Relaxed structures: SrCuBiSe3

One point defect at a time was put into SrCuBiSe3: Se vacancy (5-fold site); Bi-on-Sr antisite; Xe interstitial. The perfect cell has 36 atoms. Its lattice was held, and the atoms relaxed.

SrCuBiSe3 (P-1), relaxed in r2SCAN:
{"group": "P-1", "cell": {"a": 4.129, "b": 8.775, "c": 9.021, "alpha": 102.58, "beta": 90.0, "gamma": 90.0}, "sites": [["Bi", "2i", 0.25, 0.3336, 0.8366], ["Cu", "2i", 0.2502, 0.9278, 0.4259], ["Se", "2i", 0.2498, 0.2139, 0.5099], ["Se", "2i", 0.2499, 0.4282, 0.171], ["Se", "2i", 0.25, 0.8955, 0.1345], ["Sr", "2i", 0.2501, 0.8238, 0.7601]]}

SrCuBiSe3 (P-1), relaxed in PBEsol:
{"group": "P-1", "cell": {"a": 4.081, "b": 8.674, "c": 8.892, "alpha": 102.09, "beta": 90.0, "gamma": 90.0}, "sites": [["Bi", "2i", 0.2501, 0.3347, 0.838], ["Cu", "2i", 0.2502, 0.9267, 0.4226], ["Se", "2i", 0.2497, 0.214, 0.5094], ["Se", "2i", 0.2498, 0.4264, 0.1737], ["Se", "2i", 0.25, 0.8967, 0.1321], ["Sr", "2i", 0.2502, 0.8272, 0.7587]]}

SrCuBiSe3 (P-1), relaxed in r2SCAN+D3(BJ):
{"group": "P-1", "cell": {"a": 4.104, "b": 8.691, "c": 8.955, "alpha": 77.32, "beta": 90.0, "gamma": 90.0}, "sites": [["Bi", "2i", 0.25, 0.6671, 0.8374], ["Cu", "2i", 0.2502, 0.0727, 0.4246], ["Se", "2i", 0.2498, 0.7839, 0.5103], ["Se", "2i", 0.2499, 0.5707, 0.1742], ["Se", "2i", 0.25, 0.1025, 0.1331], ["Sr", "2i", 0.2501, 0.1776, 0.7593]]}

A neutral Se vacancy (5-fold site) in SrCuBiSe3 (P-1), 36-atom cell, relaxed in r2SCAN:
35
Lattice="8.7747 -4.1285 -0.0289 -1.9354 4.1285 8.8111 -8.7747 -8.257 0.0289" pbc="T T T"
Se -1.184 -11.331 1.164
Se -1.218 -7.223 1.217
Se -1.216 -3.112 1.18
Bi 5.54 -5.148 1.332
Bi -3.263 -5.163 1.41
Bi -3.356 -9.286 1.492
Se -5.382 -7.27 1.501
Se 3.414 -7.208 1.473
Se 3.403 -3.067 1.465
Sr 1.062 -9.272 2.094
Sr 1.059 -5.176 2.101
Sr 1.02 -1.028 2.137
Cu -1.449 1.017 3.75
Cu -1.498 -7.19 3.751
Cu -1.501 -3.113 3.774
Se -2.84 -9.307 4.289
Se -2.819 -1.02 4.297
Se -2.918 -5.158 4.408
Se 0.843 -7.225 4.52
Se 0.848 -3.115 4.463
Se 0.898 1.053 4.497
Cu -0.496 -9.296 5.027
Cu -0.535 -5.174 5.08
Cu -0.481 -1.009 5.082
Sr -2.845 -7.258 6.72
Sr -2.877 -3.017 6.748
Sr -3.057 0.985 6.694
Se 3.485 -0.933 7.263
Bi -7.292 -3.421 7.415
Bi 1.217 -3.095 7.367
Se -5.343 -1.139 7.355
Bi 1.499 1.313 7.368
Se -0.749 -5.104 7.636
Se -0.704 -1.016 7.614
Se -0.759 3.041 7.624

A neutral Se vacancy (5-fold site) in SrCuBiSe3 (P-1), 36-atom cell, relaxed in PBEsol:
35
Lattice="8.6739 -4.0815 0.0112 -1.8733 4.0815 8.6921 -8.6739 -8.1629 -0.0112" pbc="T T T"
Se -1.17 -11.198 1.124
Se -1.181 -3.074 1.147
Se -1.191 -7.15 1.164
Bi -3.324 -9.183 1.357
Bi -3.231 -5.102 1.398
Bi 5.467 -5.094 1.36
Se -5.341 -7.166 1.489
Se 3.358 -7.133 1.496
Se 3.341 -3.046 1.492
Sr 1.012 -9.168 2.097
Sr 1.016 -5.122 2.087
Sr 0.987 -1.012 2.121
Cu -1.464 -7.126 3.669
Cu -1.465 -3.075 3.682
Cu -1.42 1.019 3.664
Se -2.79 -9.195 4.217
Se -2.77 -1.012 4.241
Se -2.857 -5.094 4.337
Se 0.868 -3.079 4.41
Se 0.908 1.035 4.448
Se 0.858 -7.138 4.467
Cu -0.472 -9.192 5.011
Cu -0.497 -5.11 5.023
Cu -0.447 -1.005 5.025
Sr -2.774 -7.184 6.597
Sr -2.765 -2.989 6.649
Sr -2.941 0.992 6.578
Se -5.23 -1.114 7.217
Se 3.475 -0.94 7.172
Bi -7.187 -3.329 7.317
Bi 1.297 -3.06 7.283
Bi 1.511 1.269 7.313
Se -0.682 -5.09 7.543
Se -0.644 -0.977 7.527
Se -0.73 3.014 7.562

A neutral Bi-on-Sr antisite in SrCuBiSe3 (P-1), 36-atom cell, relaxed in r2SCAN:
36
Lattice="8.7747 -4.1285 -0.0289 -1.9354 4.1285 8.8111 -8.7747 -8.257 0.0289" pbc="T T T"
Se -1.201 -11.345 1.245
Se -1.12 -7.29 1.217
Se -1.153 -3.112 1.227
Bi 5.512 -5.193 1.399
Bi -3.276 -9.335 1.516
Se 3.374 -7.301 1.544
Bi -3.302 -5.103 1.502
Se -5.392 -7.17 1.584
Se 3.414 -3.108 1.556
Bi 1.011 -9.261 1.687
Sr 1.089 -5.185 2.094
Sr 1.087 -0.999 2.144
Cu -1.465 -7.159 3.714
Cu -1.475 -3.049 3.754
Cu -1.41 0.961 3.79
Se -2.834 -1.029 4.334
Se -2.7 -9.291 4.368
Se -2.837 -5.155 4.382
Cu -0.221 -9.267 4.475
Se 0.923 -7.146 4.538
Se 0.876 -3.103 4.534
Se 0.945 0.999 4.535
Cu -0.472 -5.141 4.944
Cu -0.476 -1.027 5.105
Sr -3.043 -7.253 6.724
Sr -3.06 -3.075 6.715
Sr -3.006 1.028 6.734
Se 3.394 -1.047 7.258
Se -5.385 -5.165 7.377
Bi -7.493 -3.147 7.427
Bi 1.352 -3.07 7.371
Se -5.364 -1.023 7.38
Bi 1.233 1.058 7.388
Se -0.814 -5.169 7.619
Se -0.774 -1.053 7.661
Se -0.771 3.101 7.759

A neutral Bi-on-Sr antisite in SrCuBiSe3 (P-1), 36-atom cell, relaxed in PBEsol:
36
Lattice="8.6739 -4.0815 0.0112 -1.8733 4.0815 8.6921 -8.6739 -8.1629 -0.0112" pbc="T T T"
Se -1.175 -11.218 1.206
Se -1.101 -7.201 1.186
Se -1.119 -3.078 1.16
Bi -3.232 -9.213 1.44
Bi 5.437 -5.146 1.372
Se -5.344 -7.099 1.55
Bi -3.224 -5.068 1.451
Se 3.353 -3.073 1.52
Se 3.297 -7.246 1.577
Bi 1.008 -9.206 1.862
Sr 1.052 -5.122 2.087
Sr 1.042 -1.003 2.09
Cu -1.439 -7.076 3.662
Cu -1.431 -3.033 3.667
Cu -1.392 0.965 3.715
Se -2.779 -1.019 4.25
Se -2.709 -9.177 4.287
Se -2.784 -5.084 4.315
Se 0.96 1.01 4.423
Se 0.927 -7.075 4.468
Se 0.897 -3.061 4.472
Cu -0.295 -9.158 4.647
Cu -0.443 -5.079 4.96
Cu -0.44 -1.018 5.039
Sr -2.932 -7.157 6.622
Sr -2.938 -3.037 6.608
Sr -2.916 1.018 6.599
Se 3.415 -1.027 7.145
Se -5.254 -5.097 7.216
Se -5.241 -1.012 7.234
Bi -7.356 -3.07 7.302
Bi 1.35 -3.048 7.331
Bi 1.307 1.037 7.287
Se -0.763 -5.1 7.581
Se -0.733 -1.028 7.557
Se -0.727 3.065 7.569

A neutral Xe interstitial in SrCuBiSe3 (P-1), 36-atom cell, relaxed in r2SCAN:
37
Lattice="8.7747 -4.1285 -0.0289 -1.9354 4.1285 8.8111 -8.7747 -8.257 0.0289" pbc="T T T"
Se -1.209 -3.098 1.122
Se -1.173 -11.354 1.192
Se -1.169 -7.214 1.16
Se 3.382 -3.084 1.282
Se 3.392 -7.225 1.423
Bi -3.216 -9.264 1.46
Se -5.356 -7.259 1.518
Bi -3.278 -5.184 1.455
Bi 5.526 -5.136 1.451
Sr 1.08 -9.281 2.105
Sr 1.038 -5.132 2.13
Sr 1.017 -1.068 2.085
Cu -1.884 -3.271 3.532
Cu -1.355 -7.187 3.7
Cu -1.361 1.035 3.761
Se -2.522 -9.225 4.325
Se -2.992 -5.3 4.35
Se -2.741 -1.044 4.357
Se 1.035 1.004 4.402
Se 0.996 -7.165 4.483
Se 0.332 -3.137 4.472
Xe 3.523 -2.847 4.558
Cu -0.615 -5.308 5.126
Cu -8.993 -5.165 5.143
Cu -0.416 -0.853 5.159
Sr -2.964 -7.258 6.74
Sr -2.949 -3.101 6.656
Sr -2.875 1.029 6.778
Bi 1.392 1.034 7.288
Se -5.303 -5.144 7.351
Bi -7.392 -3.104 7.405
Bi 1.269 -3.121 7.356
Se -5.329 -1.079 7.373
Se 3.481 -0.975 7.428
Se -0.706 3.097 7.62
Se -0.725 -5.163 7.662
Se -0.707 -1.046 7.671

A neutral Xe interstitial in SrCuBiSe3 (P-1), 36-atom cell, relaxed in PBEsol:
37
Lattice="8.6739 -4.0815 0.0112 -1.8733 4.0815 8.6921 -8.6739 -8.1629 -0.0112" pbc="T T T"
Se -1.139 -7.121 1.12
Se -1.174 -3.063 1.079
Se -1.148 -11.224 1.154
Se 3.332 -3.04 1.297
Bi -3.193 -9.16 1.412
Se 3.336 -7.138 1.439
Bi -3.24 -5.122 1.419
Se -5.319 -7.174 1.499
Bi 5.454 -5.082 1.466
Sr 1.032 -9.162 2.079
Sr 1.008 -5.065 2.122
Sr 0.983 -1.055 2.079
Cu -1.839 -3.253 3.456
Cu -1.337 -7.112 3.627
Cu -1.323 1.022 3.682
Se -2.499 -9.133 4.265
Se -2.954 -5.249 4.293
Se -2.666 -1.034 4.295
Se 1.054 1.014 4.336
Se 0.997 -7.077 4.425
Se 0.354 -3.084 4.419
Xe 3.51 -2.862 4.525
Cu -0.594 -5.236 5.071
Cu -8.881 -5.095 5.057
Cu -0.36 -0.826 5.137
Sr -2.87 -7.183 6.641
Sr -2.842 -3.068 6.555
Sr -2.788 1.016 6.655
Se -5.18 -5.085 7.212
Se -5.21 -1.067 7.238
Bi 1.411 1.023 7.19
Bi -7.275 -3.07 7.291
Bi 1.327 -3.081 7.27
Se 3.493 -0.979 7.333
Se -0.674 3.056 7.543
Se -0.689 -5.11 7.574
Se -0.672 -1.032 7.601

A neutral Xe interstitial in SrCuBiSe3 (P-1), 36-atom cell, relaxed in r2SCAN+D3(BJ):
37
Lattice="8.6911 -4.1042 -0.0389 -1.9272 4.1042 8.7453 -8.6911 -8.2083 0.0389" pbc="T T T"
Se -1.134 -7.171 1.137
Se -1.177 -3.084 1.108
Se -1.139 -11.291 1.173
Se 3.35 -3.068 1.27
Bi -3.176 -9.213 1.446
Se 3.362 -7.181 1.43
Bi -3.239 -5.157 1.439
Bi 5.476 -5.106 1.435
Se -5.303 -7.223 1.54
Sr 1.081 -9.228 2.093
Sr 1.042 -5.101 2.126
Sr 1.02 -1.07 2.074
Cu -1.905 -3.237 3.489
Cu -1.346 -7.139 3.655
Cu -1.354 1.027 3.722
Se -2.505 -9.167 4.294
Se -2.992 -5.272 4.315
Se -2.747 -1.025 4.33
Se 0.297 -3.124 4.449
Se 1.043 0.99 4.362
Se 1.005 -7.126 4.453
Xe 3.463 -2.799 4.506
Cu -0.615 -5.296 5.109
Cu -8.9 -5.142 5.125
Cu -0.42 -0.844 5.133
Sr -2.932 -3.083 6.603
Sr -2.952 -7.214 6.689
Sr -2.868 1.027 6.727
Bi 1.365 1.027 7.222
Se -5.257 -5.113 7.277
Bi 1.247 -3.101 7.297
Se -5.284 -1.068 7.293
Bi -7.336 -3.086 7.365
Se 3.443 -0.971 7.354
Se -0.743 -5.135 7.622
Se -0.726 -1.038 7.629
Se -0.722 3.079 7.575
